Relaxed structures: V4AlC2P

Films of V4AlC2P with (11-20) faces were cut to different thicknesses. Each has the bulk's composition, and bare surfaces. Indices refer to the conventional cell of the ordered crystal (P-6m2). The in-plane lattice was held at the bulk's, and all atoms relaxed.

The (11-20) surface of V4AlC2P (P-6m2), 4.4 Å film, relaxed in r2SCAN:
24
Lattice="11.9605 0 0 0 5.1517 0 0 0 15.9501" pbc="T T F"
P 5.98 1.057 6.088
C 3.255 4.303 6.526
C 8.706 4.303 6.526
Al 0 2.389 6.634
V 4.404 2.751 6.654
V 7.556 2.751 6.654
V 2.073 0.651 6.824
V 9.887 0.651 6.824
V 4.433 0.123 7.975
V 7.527 0.123 7.975
C 3.283 1.747 7.975
C 8.677 1.747 7.975
V 2.2 3.414 7.975
V 9.761 3.414 7.975
P 5.98 3.606 7.975
Al 0 4.787 7.975
V 2.073 0.651 9.126
V 9.887 0.651 9.126
Al 0 2.389 9.316
V 4.404 2.751 9.296
V 7.556 2.751 9.296
C 3.255 4.303 9.424
C 8.706 4.303 9.424
P 5.98 1.057 9.862

The (11-20) surface of V4AlC2P (P-6m2), 4.4 Å film, relaxed in PBEsol:
24
Lattice="11.9472 0 0 0 5.1082 0 0 0 15.9501" pbc="T T F"
P 5.974 1.003 6.184
C 3.253 4.276 6.532
C 8.694 4.276 6.532
Al 0 2.396 6.637
V 4.367 2.702 6.602
V 7.58 2.702 6.602
V 2.107 0.691 6.826
V 9.84 0.691 6.826
V 4.453 0.092 7.975
V 7.494 0.092 7.975
C 3.327 1.741 7.975
C 8.62 1.741 7.975
V 2.206 3.396 7.975
P 5.974 3.449 7.975
V 9.741 3.396 7.975
Al 0 4.811 7.975
V 2.107 0.691 9.124
V 9.84 0.691 9.124
Al 0 2.396 9.313
V 4.367 2.702 9.348
V 7.58 2.702 9.348
C 3.253 4.276 9.418
C 8.694 4.276 9.418
P 5.974 1.003 9.766

The (11-20) surface of V4AlC2P (P-6m2), 5.9 Å film, relaxed in r2SCAN:
32
Lattice="11.9605 0 0 0 5.1517 0 0 0 17.4251" pbc="T T F"
P 5.98 1.098 6.097
C 3.19 4.295 6.499
C 8.77 4.295 6.499
Al 0 2.511 6.647
V 4.326 2.699 6.617
V 7.634 2.699 6.617
V 2.021 0.653 6.739
V 9.939 0.653 6.739
V 4.382 0.071 7.896
V 7.579 0.071 7.896
C 3.249 1.734 7.922
C 8.711 1.734 7.922
V 2.202 3.426 8.003
V 9.758 3.426 8.003
P 5.98 3.47 7.96
Al 0 4.946 8.081
Al 0 2.37 9.344
V 2.202 0.85 9.422
V 9.758 0.85 9.422
P 5.98 0.894 9.465
V 4.382 2.647 9.529
V 7.579 2.647 9.529
C 3.249 4.309 9.503
C 8.711 4.309 9.503
V 2.021 3.229 10.687
V 9.939 3.229 10.687
V 4.326 0.123 10.808
V 7.634 0.123 10.808
Al 0 5.087 10.778
C 3.19 1.719 10.926
C 8.77 1.719 10.926
P 5.98 3.673 11.328

The (11-20) surface of V4AlC2P (P-6m2), 5.9 Å film, relaxed in PBEsol:
32
Lattice="11.9472 0 0 0 5.1082 0 0 0 17.4251" pbc="T T F"
P 5.974 1.047 6.185
C 3.187 4.252 6.507
C 8.76 4.252 6.507
V 4.304 2.653 6.618
V 7.643 2.653 6.618
V 2.078 0.69 6.709
V 9.869 0.69 6.709
Al 0 2.469 6.681
V 4.375 0.053 7.922
V 7.572 0.053 7.922
C 3.242 1.72 7.953
C 8.705 1.72 7.953
V 2.188 3.41 8.003
P 5.974 3.413 7.955
V 9.759 3.41 8.003
Al 0 4.976 8.008
V 2.188 0.856 9.422
V 9.759 0.856 9.422
Al 0 2.422 9.418
P 5.974 0.858 9.47
V 4.375 2.607 9.503
V 7.572 2.607 9.503
C 3.242 4.274 9.472
C 8.705 4.274 9.472
V 2.078 3.245 10.716
V 9.869 3.245 10.716
Al 0 5.023 10.744
V 4.304 0.099 10.807
V 7.643 0.099 10.807
C 3.187 1.698 10.918
C 8.76 1.698 10.918
P 5.974 3.601 11.24

The (11-20) surface of V4AlC2P (P-6m2), 7.4 Å film, relaxed in r2SCAN:
40
Lattice="11.9605 0 0 0 5.1517 0 0 0 18.9001" pbc="T T F"
P 5.98 1.099 6.059
C 3.174 4.287 6.495
C 8.787 4.287 6.495
V 4.323 2.687 6.597
V 7.638 2.687 6.597
V 2.032 0.657 6.722
V 9.929 0.657 6.722
Al 0 2.496 6.747
V 4.37 0.052 7.886
V 7.591 0.052 7.886
C 3.239 1.726 7.911
C 8.721 1.726 7.911
P 5.98 3.474 7.894
V 2.183 3.437 8.002
V 9.777 3.437 8.002
Al 0 5.016 8.076
V 2.211 0.854 9.45
P 5.98 0.856 9.45
V 9.75 0.854 9.45
Al 0 2.491 9.45
V 4.362 2.582 9.45
V 7.599 2.582 9.45
C 3.271 4.336 9.45
C 8.689 4.336 9.45
Al 0 5.016 10.824
V 2.183 3.437 10.898
V 9.777 3.437 10.898
V 4.37 0.052 11.014
V 7.591 0.052 11.014
C 3.239 1.726 10.989
C 8.721 1.726 10.989
P 5.98 3.474 11.006
V 2.032 0.657 12.178
V 9.929 0.657 12.178
Al 0 2.496 12.153
V 4.323 2.687 12.303
V 7.638 2.687 12.303
C 3.174 4.287 12.405
C 8.787 4.287 12.405
P 5.98 1.099 12.842

The (11-20) surface of V4AlC2P (P-6m2), 7.4 Å film, relaxed in PBEsol:
40
Lattice="11.9472 0 0 0 5.1082 0 0 0 18.9001" pbc="T T F"
P 5.974 1.049 6.18
C 3.167 4.252 6.51
C 8.78 4.252 6.51
V 4.301 2.651 6.612
V 7.646 2.651 6.612
V 2.052 0.679 6.718
V 9.895 0.679 6.718
Al 0 2.492 6.732
V 4.365 0.043 7.91
V 7.583 0.043 7.91
C 3.227 1.709 7.936
C 8.72 1.709 7.936
P 5.974 3.42 7.908
V 2.176 3.413 8.012
V 9.771 3.413 8.012
Al 0 4.998 8.06
P 5.974 0.843 9.45
V 2.203 0.852 9.45
V 9.744 0.852 9.45
Al 0 2.487 9.45
V 4.343 2.558 9.45
V 7.604 2.558 9.45
C 3.259 4.294 9.45
C 8.689 4.294 9.45
Al 0 4.998 10.84
V 2.176 3.413 10.888
V 9.771 3.413 10.888
V 4.365 0.043 10.99
V 7.583 0.043 10.99
C 3.227 1.709 10.964
C 8.72 1.709 10.964
P 5.974 3.42 10.992
V 2.052 0.679 12.182
V 9.895 0.679 12.182
Al 0 2.492 12.168
V 4.301 2.651 12.288
V 7.646 2.651 12.288
C 3.167 4.252 12.39
C 8.78 4.252 12.39
P 5.974 1.049 12.721
